Relaxed structures: CuCNS

In CuCNS, one Cu atom in 8 was replaced by Ga or Sb. All runs used one cell of 32 atoms, in which the atoms and the lattice relaxed.

Ga substituting for Cu in CuCNS (P63mc), 1 in 8, relaxed in r2SCAN:
32
Lattice="3.7929 -6.6622 0.3045 -7.5857 0.0001 0.0002 0.0004 0.4914 -10.9893" pbc="T T T"
Cu -5.688 -0.521 -10.893
Ga -1.893 -0.133 -10.24
N -3.837 -4.053 -8.997
N 0.045 -4.053 -8.997
N -5.688 -0.591 -8.995
N -1.897 -1.658 -8.705
C -3.78 -4.12 -7.835
C -0.013 -4.12 -7.835
C -5.689 -0.761 -7.84
C -1.897 -1.373 -7.566
S -3.761 -4.2 -6.173
S -0.034 -4.2 -6.173
S -5.69 -0.895 -6.18
S -1.897 -0.897 -5.99
Cu 1.896 -5.234 -5.525
Cu -1.897 -5.277 -5.282
Cu -3.847 -2.033 -5.302
Cu 0.053 -2.033 -5.302
N 1.896 -5.046 -3.655
N -1.897 -5.337 -3.39
N -3.829 -2.034 -3.413
N 0.036 -2.033 -3.414
C 1.896 -5.078 -2.492
C -1.896 -5.459 -2.23
C -3.797 -2.09 -2.249
C 0.006 -2.09 -2.249
S 1.897 -5.293 -0.859
S -1.896 -5.53 -0.567
S -3.793 -2.172 -0.594
S 0.002 -2.173 -0.594
Cu -3.819 -4.383 0.11
Cu 0.027 -4.384 0.11

Ga substituting for Cu in CuCNS (P63mc), 1 in 8, relaxed in PBEsol:
32
Lattice="3.7655 -6.5941 0.2549 -7.5306 0.0003 -0.0003 -0.0004 0.4065 -10.9382" pbc="T T T"
Cu -5.651 -0.592 -10.854
Ga -1.889 -0.18 -10.244
N -3.806 -4.088 -8.989
N 0.039 -4.088 -8.989
N -5.649 -0.654 -8.978
N -1.881 -1.704 -8.702
C -3.75 -4.14 -7.819
C -0.014 -4.14 -7.819
C -5.647 -0.809 -7.814
C -1.88 -1.422 -7.555
S -3.732 -4.207 -6.153
S -0.028 -4.208 -6.152
S -5.646 -0.933 -6.149
S -1.88 -0.942 -5.974
Cu 1.885 -5.246 -5.523
Cu -1.88 -5.283 -5.298
Cu -3.809 -2.057 -5.306
Cu 0.048 -2.058 -5.305
N 1.884 -5.076 -3.673
N -1.882 -5.318 -3.425
N -3.808 -2.054 -3.437
N 0.044 -2.054 -3.435
C 1.882 -5.036 -2.503
C -1.883 -5.413 -2.256
C -3.781 -2.086 -2.264
C 0.014 -2.085 -2.263
S 1.88 -5.179 -0.86
S -1.885 -5.461 -0.587
S -3.773 -2.135 -0.604
S 0.001 -2.134 -0.602
Cu -3.773 -4.328 0.088
Cu 0.003 -4.326 0.089

Sb substituting for Cu in CuCNS (P63mc), 1 in 8, relaxed in r2SCAN:
32
Lattice="3.7877 -6.525 -0.2346 -7.6837 -0.0593 -0.1971 -0.2847 -0.5585 -11.0039" pbc="T T T"
Cu -3.789 -4.856 -11.301
Cu -5.14 -1.553 -11.139
Sb -1.48 -1.718 -10.384
N -4.017 -4.882 -9.428
N -0.343 -4.657 -9.382
N -5.591 -1.585 -9.33
N -2.524 -0.694 -8.721
C -4.151 -4.859 -8.27
C -0.355 -4.677 -8.215
C -5.877 -1.49 -8.205
C -2.564 -1.007 -7.589
S -4.279 -4.834 -6.606
S -0.41 -4.707 -6.553
S -6.264 -1.437 -6.586
S -2.535 -1.476 -6.021
Cu -2.318 -5.842 -5.82
Cu -4.592 -2.749 -5.78
Cu -0.485 -2.559 -5.783
Cu 1.47 -5.769 -5.508
N -2.087 -5.743 -3.937
N -4.608 -2.813 -3.9
N -0.367 -2.575 -3.895
N 1.633 -5.735 -3.62
C -1.872 -5.583 -2.801
C -4.238 -2.6 -2.816
C -0.024 -2.45 -2.789
C 1.838 -5.669 -2.474
S -3.49 -2.26 -1.362
S 0.54 -2.202 -1.26
S -1.667 -5.45 -1.151
S 2.168 -5.412 -0.854
Cu 0.132 -4.229 -0.262

Sb substituting for Cu in CuCNS (P63mc), 1 in 8, relaxed in PBEsol:
32
Lattice="3.7804 -6.4574 -0.2259 -7.6194 -0.0338 -0.0814 -0.1172 -0.4431 -10.9469" pbc="T T T"
Sb -1.416 -1.616 -10.284
N -3.827 -4.752 -9.299
N -0.187 -4.491 -9.268
N -5.552 -1.527 -9.288
N -2.436 -0.617 -8.641
C -3.975 -4.742 -8.136
C -0.199 -4.518 -8.094
C -5.747 -1.403 -8.138
C -2.444 -0.923 -7.497
S -4.101 -4.711 -6.469
S -6.02 -1.32 -6.491
S -0.25 -4.553 -6.429
S -2.335 -1.4 -5.932
Cu -2.137 -5.678 -5.735
Cu -4.349 -2.61 -5.7
Cu -0.261 -2.401 -5.689
Cu 1.6 -5.632 -5.463
N -1.963 -5.595 -3.868
N -4.443 -2.726 -3.848
N -0.101 -2.371 -3.828
N 1.703 -5.619 -3.59
C -1.81 -5.46 -2.711
C -4.181 -2.572 -2.715
C 0.175 -2.317 -2.691
C 1.836 -5.587 -2.425
S -3.489 -2.22 -1.218
S 0.566 -2.175 -1.087
S -1.676 -5.379 -1.048
S 2.117 -5.353 -0.785
Cu -3.53 -4.263 -0.212
Cu 0.114 -4.213 -0.184
Cu -5.156 -1.118 -0.182
